Relaxed structures: Mo2ReS5Se

In a sheet of Mo2ReS5Se, a fraction x of the Mo atoms was replaced by W. Every composition used one cell of 9 atoms with 2 of these sites, and the atoms and the in-plane lattice relaxed.

A sheet of MoWReS5Se, relaxed in PBEsol (Quantum ESPRESSO):
9
Lattice="-1.5741 -8.1506 0 3.1483 0 0 0 0 16.2421" pbc="T T F"
Se 1.574 -0.907 6.392
S 1.574 -6.332 6.613
S 0 -3.646 6.586
W 1.574 -2.74 8.146
Re 1.574 -8.128 8.165
Mo 0 -5.431 8.181
S 1.574 -6.355 9.731
S 0 -3.611 9.734
S 1.574 -0.886 9.675

A sheet of W2ReS5Se, relaxed in PBEsol (Quantum ESPRESSO):
9
Lattice="-1.5694 -8.0999 0 3.1387 0 0 0 0 16.2466" pbc="T T F"
Se 1.569 -0.903 6.345
S 1.569 -6.302 6.609
S 0 -3.619 6.589
W 1.569 -2.686 8.146
W 0 -5.412 8.187
Re 0 -0.004 8.167
S 0 -3.58 9.737
S 1.569 -0.87 9.712
S 1.569 -6.324 9.75
